Magnetic moments of NdCo2Ag7 (I4/mmm)

The starting structure is that of CePt2In7 (I4/mmm), with Ce replaced by Nd, Pt replaced by Co, and In replaced by Ag.

Method
VASP relaxed the atoms and the lattice in PBE, with PBE PAW potentials (Co, Ag, Nd_3), a 520 eV cutoff, Gaussian smearing of 0.1 eV and 6×6×6 k-points along the computed cell's own vectors. The spins are collinear and spin–orbit coupling is left out, so no moment has an orbital part. An atom's moment is the part within a sphere round it, so the atoms' moments needn't add up to the cell's. In a test, such moments on V to Ni lay typically 0.2 to 0.4 μB from measured ordered moments. In a test, a search of spin orders like the one below ended with antiparallel spins for three in four known antiferromagnets, and with parallel ones for seven in eight ferromagnets.

Computing times, on virtual CPUs of a shared server
Method | k-points | Work | Runs | Total CPU time
PBE (VASP) | 6×6×6 | 1 cell of 10 atoms, relaxed | 6 | 4.6 h
A total includes any relaxation, mostly from another method's geometry, and further runs for band edges, spin states, other properties or references, whose cells and meshes can differ.

A machine-learned potential finds that the relaxed structure, once disturbed, distorts and gains about 181 meV per atom or more. The 4f electrons of Nd are frozen in the core, as in Nd³⁺, so no computed moment includes theirs. By Hund's rules the free ion has 3.27 μB, from spin and orbit together, and a crystal's field can lower that. The PBE formation energy is against the pure elements, each relaxed by the same method, and has no fitted corrections. In a test on known compounds, such values lay typically 0.05 eV per atom from measured enthalpies, and over 0.18 in one case of ten.

Structure
The crystal is tetragonal (I4/mmm). Its 10-atom cell in JSON:
{"lattice_angstrom": [[0.0, -4.4215, 0.0], [-4.4215, 0.0, 0.0], [2.2108, -2.2108, -10.3166]], "species": ["Co", "Co", "Ag", "Ag", "Ag", "Ag", "Ag", "Ag", "Ag", "Nd"], "fractional": [[0.6796, 0.3204, 0.6407], [0.3204, 0.6796, 0.3593], [0.0, 0.0, 0.0], [0.75, 0.75, 0.5], [0.25, 0.25, 0.5], [0.8904, 0.6096, 0.2192], [0.3904, 0.1096, 0.2192], [0.1096, 0.3904, 0.7808], [0.6096, 0.8904, 0.7808], [0.5, 0.5, 0.0]]}

Spin moments in μB, without the 4f electrons of Nd, in the same order of atoms:
PBE: 1.85 1.85 0.00 0.01 0.01 0.00 0.00 0.00 0.00 0.01

Results
Net spin moment of the 10-atom cell, without the 4f electrons of Nd: PBE gives 3.72 μB
Formation energy: PBE gives 0.364 eV/atom
Volume: PBE gives 20.17 Å³ per atom

In PBE the state given has parallel spins, and no gap or one of under 0.1 eV. Its spins started with sizes of 2.5 μB on Co. The crystal was first relaxed from a start with parallel spins, and two other patterns of signs were then tried at that geometry. The first state is the one given. The nearest other had antiparallel spins that cancel, and lay 18 meV per atom of Co above it. An order that wasn't tried may lie lower. The relaxation kept the symmetry of the atoms and their starting spins. Any distortions of under 0.02 Å were then averaged out.

As the formation energy is positive, the crystal is unstable against its elements in this method.